Relaxed structures: Sc4GaC2Sb

One point defect at a time was put into Sc4GaC2Sb: C vacancy; Sb vacancy. The perfect cell has 32 atoms. Its lattice was held, and the atoms relaxed.

A neutral C vacancy in Sc4GaC2Sb (P-6m2), 32-atom cell, relaxed in r2SCAN:
{"group": "P3m1", "cell": {"a": 6.731, "c": 14.365}, "sites": [["C", "1a", 0, 0, 0.7484], ["C", "3d", 0.0003, 0.5001, 0.2493], ["C", "3d", 0.0011, 0.5005, 0.7509], ["Ga", "1c", "2/3", "1/3", 0.9988], ["Ga", "3d", 0.1458, 0.2915, 0.0016], ["Sb", "1b", "1/3", "2/3", 0.5003], ["Sb", "3d", 0.3313, 0.1657, 0.4985], ["Sc", "1b", "1/3", "2/3", 0.1562], ["Sc", "1b", "1/3", "2/3", 0.842], ["Sc", "1c", "2/3", "1/3", 0.3333], ["Sc", "1c", "2/3", "1/3", 0.6696], ["Sc", "3d", 0.1668, 0.3336, 0.6693], ["Sc", "3d", 0.1739, 0.3478, 0.3335], ["Sc", "3d", 0.3325, 0.1663, 0.8385], ["Sc", "3d", 0.347, 0.1735, 0.1585]]}

A neutral C vacancy in Sc4GaC2Sb (P-6m2), 32-atom cell, relaxed in PBEsol:
{"group": "P3m1", "cell": {"a": 6.648, "c": 14.325}, "sites": [["C", "1a", 0, 0, 0.749], ["C", "3d", 0.0001, 0.5001, 0.2492], ["C", "3d", 0.001, 0.5005, 0.7508], ["Ga", "1c", "2/3", "1/3", 0.9992], ["Ga", "3d", 0.1506, 0.3011, 0.0015], ["Sb", "1b", "1/3", "2/3", 0.5004], ["Sb", "3d", 0.3318, 0.1659, 0.4987], ["Sc", "1b", "1/3", "2/3", 0.1573], ["Sc", "1b", "1/3", "2/3", 0.8409], ["Sc", "1c", "2/3", "1/3", 0.3333], ["Sc", "1c", "2/3", "1/3", 0.6693], ["Sc", "3d", 0.1668, 0.3336, 0.6691], ["Sc", "3d", 0.1733, 0.3465, 0.3333], ["Sc", "3d", 0.333, 0.1665, 0.838], ["Sc", "3d", 0.3461, 0.173, 0.1592]]}

A neutral Sb vacancy in Sc4GaC2Sb (P-6m2), 32-atom cell, relaxed in r2SCAN:
{"group": "P-6m2", "cell": {"a": 6.731, "c": 14.365}, "sites": [["C", "2i", "2/3", "1/3", 0.2525], ["C", "6n", 0.1657, 0.3314, 0.2517], ["Ga", "1c", "1/3", "2/3", 0], ["Ga", "3j", 0.3702, 0.1851, 0], ["Sb", "3k", 0.502, 0.0041, 0.5], ["Sc", "2g", 0, 0, 0.1595], ["Sc", "2h", "1/3", "2/3", 0.3333], ["Sc", "6n", 0.0011, 0.5005, 0.1614], ["Sc", "6n", 0.338, 0.169, 0.3303]]}

A neutral Sb vacancy in Sc4GaC2Sb (P-6m2), 32-atom cell, relaxed in PBEsol:
{"group": "P-6m2", "cell": {"a": 6.648, "c": 14.325}, "sites": [["C", "2h", "1/3", "2/3", 0.2527], ["C", "6n", 0.335, 0.1675, 0.2522], ["Ga", "1a", 0, 0, 0], ["Ga", "3j", 0.0251, 0.5125, 0], ["Sb", "3k", 0.169, 0.338, 0.5], ["Sc", "2g", 0, 0, 0.3341], ["Sc", "2i", "2/3", "1/3", 0.1616], ["Sc", "6n", 0.0037, 0.5018, 0.3317], ["Sc", "6n", 0.1662, 0.3323, 0.163]]}
